MgAg6Cl8 (Fm-3m)

The starting structure is that of Na6MgCl8 (Fm-3m), with Na replaced by Ag.

Method
We optimised the atoms and lattice with plane-wave PBEsol in Quantum ESPRESSO, keeping the symmetry. We then ran the hybrid PBE0@PBE (GPAW) on the result. For comparison we relaxed it with the machine-learned potential PET-OMAD-S.

Computing times, on virtual CPUs of a shared server
Method | k-points | One run
PBEsol (Quantum ESPRESSO) | 4×4×4 | 2.2 min on 6 CPUs
PBE0@PBE (GPAW) | 2×2×2 | not given
PET-OMAD-S | n/a | under 1 s on 1 CPU
One run is the wall time to compute the 15-atom cell from scratch, at fixed geometry with those k-points, plus any analysis of its bands, orbitals and charges, which differs between methods.

Structure
The crystal is cubic (Fm-3m). Its primitive cell in fractional coordinates:
a, b, c = 7.675, 7.675, 7.675 Å; α, β, γ = 60°, 60°, 60°
Mg 0 0 0
Cl 0.25 0.25 0.25
Cl 0.75 0.75 0.75
Cl 0.7678 0.2322 0.2322
Cl 0.2322 0.7678 0.7678
Cl 0.2322 0.7678 0.2322
Cl 0.7678 0.2322 0.7678
Cl 0.2322 0.2322 0.7678
Cl 0.7678 0.7678 0.2322
Ag 0.5 0 0
Ag 0 0.5 0.5
Ag 0 0.5 0
Ag 0.5 0 0.5
Ag 0 0 0.5
Ag 0.5 0.5 0

Mg has 6 Cl at 2.52 Å; Ag has 6 Cl at 2.71 to 2.72 Å.

Stability
At 0 K, PBEsol in the program VASP finds no imaginary vibration at the zone centre.

Properties
Property | Method and value
Band gap (eV) | PBEsol gives 0.99, PBE0@PBE gives 3.41
Formation energy (eV/atom) | PBEsol gives −0.726, PET-OMAD-S gives −0.718
Volume per atom (Å³) | PBEsol gives 21.32, PET-OMAD-S gives 21.35
Bulk modulus (GPa) | PET-OMAD-S gives 46

In PBEsol the gap is direct; the valence edge is mainly Cl p and Ag d; the conduction edge is mainly Ag s and Cl s.